Relaxed structures: SnGeO4

A uniaxial stress strained SnGeO4 along [100]. Positive strain is tensile. Indices refer to the conventional cell of the ordered crystal (Pmn21). The atoms and the rest of the lattice relaxed, so that the only stress is the imposed one.

SnGeO4 (Pmn21), -2% uniaxial strain along [100], relaxed in PBEsol (VASP):
{"group": "Pmn2_1", "cell": {"a": 3.004, "b": 9.299, "c": 4.609}, "sites": [["Ge", "2a", 0, 0.614, 0.0007], ["O", "2a", 0, 0.2945, 0.3201], ["O", "2a", 0, 0.4766, 0.694], ["O", "2a", 0, 0.7611, 0.2865], ["O", "2a", 0, 0.9674, 0.7009], ["Sn", "2a", 0, 0.1366, 0.9978]]}

SnGeO4 (Pmn21), -1% uniaxial strain along [100], relaxed in PBEsol (VASP):
{"group": "Pmn2_1", "cell": {"a": 3.035, "b": 9.262, "c": 4.594}, "sites": [["Ge", "2a", 0, 0.6141, 0.001], ["O", "2a", 0, 0.2943, 0.3209], ["O", "2a", 0, 0.4766, 0.6951], ["O", "2a", 0, 0.7612, 0.2868], ["O", "2a", 0, 0.9676, 0.6987], ["Sn", "2a", 0, 0.1366, 0.9975]]}

SnGeO4 (Pmn21), +1% uniaxial strain along [100], relaxed in PBEsol (VASP):
{"group": "Pmn2_1", "cell": {"a": 3.096, "b": 9.203, "c": 4.559}, "sites": [["Ge", "2a", 0, 0.6142, 0.0017], ["O", "2a", 0, 0.2946, 0.3206], ["O", "2a", 0, 0.4759, 0.6989], ["O", "2a", 0, 0.7619, 0.2861], ["O", "2a", 0, 0.9673, 0.6959], ["Sn", "2a", 0, 0.1366, 0.9967]]}

SnGeO4 (Pmn21), +2% uniaxial strain along [100], relaxed in PBEsol (VASP):
{"group": "Pmn2_1", "cell": {"a": 3.127, "b": 9.169, "c": 4.544}, "sites": [["Ge", "2a", 0, 0.6144, 0.002], ["O", "2a", 0, 0.2945, 0.3211], ["O", "2a", 0, 0.4758, 0.7003], ["O", "2a", 0, 0.7621, 0.2863], ["O", "2a", 0, 0.9674, 0.694], ["Sn", "2a", 0, 0.1365, 0.9963]]}

SnGeO4 (Pmn21), +2% uniaxial strain along [100], other dimensions held, relaxed in PBEsol (VASP):
{"group": "Pmn2_1", "cell": {"a": 3.127, "b": 9.235, "c": 4.575}, "sites": [["Ge", "2a", 0, 0.6143, 0.002], ["O", "2a", 0, 0.2945, 0.3216], ["O", "2a", 0, 0.4758, 0.7], ["O", "2a", 0, 0.762, 0.2869], ["O", "2a", 0, 0.9675, 0.6931], ["Sn", "2a", 0, 0.1365, 0.9964]]}
